Relaxed structures: Tl2BiAsSnS6

In Tl2BiAsSnS6, every Tl atom was replaced by Li, Na or Ag. Each began in the structure of Tl2BiAsSnS6, and the atoms and the lattice relaxed within its symmetry.

Tl2BiAsSnS6 (P3), relaxed in LDA (VASP):
{"group": "P3", "cell": {"a": 6.619, "c": 7.248}, "sites": [["As", "1c", "2/3", "1/3", 0.9751], ["Bi", "1b", "1/3", "2/3", 0.9882], ["S", "3d", 0.0365, 0.3356, 0.2145], ["S", "3d", 0.3389, 0.2673, 0.8013], ["Sn", "1a", 0, 0, 0.0237], ["Tl", "1b", "1/3", "2/3", 0.5078], ["Tl", "1c", "2/3", "1/3", 0.458]]}

Na2BiAsSnS6 (P3), relaxed in LDA (VASP):
{"group": "P3", "cell": {"a": 6.527, "c": 6.689}, "sites": [["As", "1c", "2/3", "1/3", 0.976], ["Bi", "1b", "1/3", "2/3", 0.0022], ["Na", "1b", "1/3", "2/3", 0.5133], ["Na", "1c", "2/3", "1/3", 0.4687], ["S", "3d", 0.0126, 0.3249, 0.2307], ["S", "3d", 0.3383, 0.284, 0.7771], ["Sn", "1a", 0, 0, 0.0166]]}

Ag2BiAsSnS6 (P312), unstable to distortion according to a learned potential, relaxed in LDA (VASP):
{"group": "P312", "cell": {"a": 6.428, "c": 6.324}, "sites": [["Ag", "1d", "1/3", "2/3", 0.5], ["Ag", "1f", "2/3", "1/3", 0.5], ["As", "1e", "2/3", "1/3", 0], ["Bi", "1c", "1/3", "2/3", 0], ["S", "6l", 0.3363, 0.0227, 0.2481], ["Sn", "1a", 0, 0, 0]]}
